Crystal record: La18Ir3Co2Ni (P-1)

This crystal was derived from La6IrCo (R-3) by replacing 33.3% of the Co by Ni in an ordered pattern.

Structure relaxed by PBEsol in a DFT program. Also run on that structure: the hybrid HSE06. Relaxed separately: r2SCAN.

Computing times, on virtual CPUs of a shared AMD EPYC server
Method | k-points | One run
PBEsol | 4×4×4 | 5 min on 6 CPUs
r2SCAN | 4×4×4 | 3.3 min on 8 CPUs
HSE06 | 4×4×4 | 3.4 min on 16 CPUs
PBEsol+DMFT (w2dynamics) | 6×4×4 | not given
One run is the wall time to compute the 24-atom cell from scratch, at fixed geometry with those k-points, plus any analysis of its bands, orbitals and charges, which differs between methods. DMFT's k-points and times are for primitive cells, which can have fewer atoms, and one run covers its bands and all the iterations of its loop.

The properties listed below are for a state with no moment on Co or Ni. HSE06 tends to make a metal's bands too wide and its moments too large, so a GGA is often nearer to measurement. The density of states is a broadened average over interpolated bands, and can be 20% or more from the value at the Fermi level itself.

data_La18Ir3Co2Ni
_symmetry_space_group_name_H-M 'P-1'
_symmetry_Int_Tables_number 2
_cell_length_a 7.612
_cell_length_b 10.193
_cell_length_c 11.738
_cell_angle_alpha 112.57
_cell_angle_beta 104.91
_cell_angle_gamma 98.89
loop_
_atom_site_label
_atom_site_fract_x
_atom_site_fract_y
_atom_site_fract_z
Ni1 0 0 0
Co1 0.3337 0.3329 0.6663
La1 0.0615 0.3021 0.7749
La2 0.3907 0.6364 0.439
La3 0.2792 0.03 0.8902
La4 0.0532 0.3054 0.1139
La5 0.607 0.3667 0.2212
La6 0.2763 0.0323 0.5548
La7 0.3958 0.6419 0.115
La8 0.2747 0.0282 0.2248
La9 0.0638 0.3092 0.449
Ir1 0 0.5 0
Ir2 0.6675 0.1688 0.3347

Method | Formation energy (eV/atom) | Volume per atom (Å³) | Density of states within 0.4 eV of E_F (states/eV per atom)
PBEsol | −0.190 | 32.47 | 1.21
HSE06 | n/a | n/a | 0.87
r2SCAN | −0.253 | 34.42 | 1.12

It has no band gap in PBEsol. It has none in HSE06 either. The machine-learned potential SevenNet-l3i5 has no result, as it relaxes the crystal to another structure. Dynamical mean-field theory (PBEsol+DMFT in w2dynamics; U = 7.3 eV and J = 0.88 eV on Co d; U = 8.5 eV and J = 0.93 eV on Ni d; no 4f states) describes the paramagnet at 600 K. Such results depend on U and J. The paramagnet is a Fermi liquid. It has a mass enhancement of 1.0 and no large unscreened d moment.